Relaxed structures: TiNb3Ru6Al2

In TiNb3Ru6Al2, every Ru atom was replaced by Cu or Rh. Each began in the structure of TiNb3Ru6Al2, and the atoms and the lattice relaxed within its symmetry.

TiNb3Ru6Al2 (P-3m1), relaxed in r2SCAN (VASP):
{"group": "P-3m1", "cell": {"a": 4.363, "c": 10.738}, "sites": [["Al", "2d", "1/3", "2/3", 0.3348], ["Nb", "1b", 0, 0, 0.5], ["Nb", "2d", "1/3", "2/3", 0.8293], ["Ru", "2c", 0, 0, 0.2509], ["Ru", "2d", "1/3", "2/3", 0.0841], ["Ru", "2d", "1/3", "2/3", 0.5825], ["Ti", "1a", 0, 0, 0]]}

TiNb3Cu6Al2 (P-3m1), relaxed in PBEsol (VASP):
{"group": "P-3m1", "cell": {"a": 4.276, "c": 10.586}, "sites": [["Al", "2d", "1/3", "2/3", 0.3335], ["Cu", "2c", 0, 0, 0.2525], ["Cu", "2d", "1/3", "2/3", 0.0871], ["Cu", "2d", "1/3", "2/3", 0.5848], ["Nb", "1b", 0, 0, 0.5], ["Nb", "2d", "1/3", "2/3", 0.8337], ["Ti", "1a", 0, 0, 0]]}

TiNb3Rh6Al2 (P-3m1), relaxed in PBEsol (VASP):
{"group": "P-3m1", "cell": {"a": 4.373, "c": 10.715}, "sites": [["Al", "2d", "1/3", "2/3", 0.3413], ["Nb", "1b", 0, 0, 0.5], ["Nb", "2d", "1/3", "2/3", 0.8518], ["Rh", "2c", 0, 0, 0.259], ["Rh", "2d", "1/3", "2/3", 0.1115], ["Rh", "2d", "1/3", "2/3", 0.5829], ["Ti", "1a", 0, 0, 0]]}

TiNb3Cu6Al2 (P-3m1), held on the lattice of TiNb3Ru6Al2, relaxed in r2SCAN (VASP):
{"group": "P-3m1", "cell": {"a": 4.363, "c": 10.738}, "sites": [["Al", "2d", "1/3", "2/3", 0.3327], ["Cu", "2c", 0, 0, 0.2529], ["Cu", "2d", "1/3", "2/3", 0.0867], ["Cu", "2d", "1/3", "2/3", 0.5819], ["Nb", "1b", 0, 0, 0.5], ["Nb", "2d", "1/3", "2/3", 0.8322], ["Ti", "1a", 0, 0, 0]]}

TiNb3Cu6Al2 (P-3m1), held on the lattice of TiNb3Ru6Al2, relaxed in PBEsol (VASP):
{"group": "P-3m1", "cell": {"a": 4.338, "c": 10.67}, "sites": [["Al", "2d", "1/3", "2/3", 0.3334], ["Cu", "2c", 0, 0, 0.2517], ["Cu", "2d", "1/3", "2/3", 0.0874], ["Cu", "2d", "1/3", "2/3", 0.5843], ["Nb", "1b", 0, 0, 0.5], ["Nb", "2d", "1/3", "2/3", 0.834], ["Ti", "1a", 0, 0, 0]]}
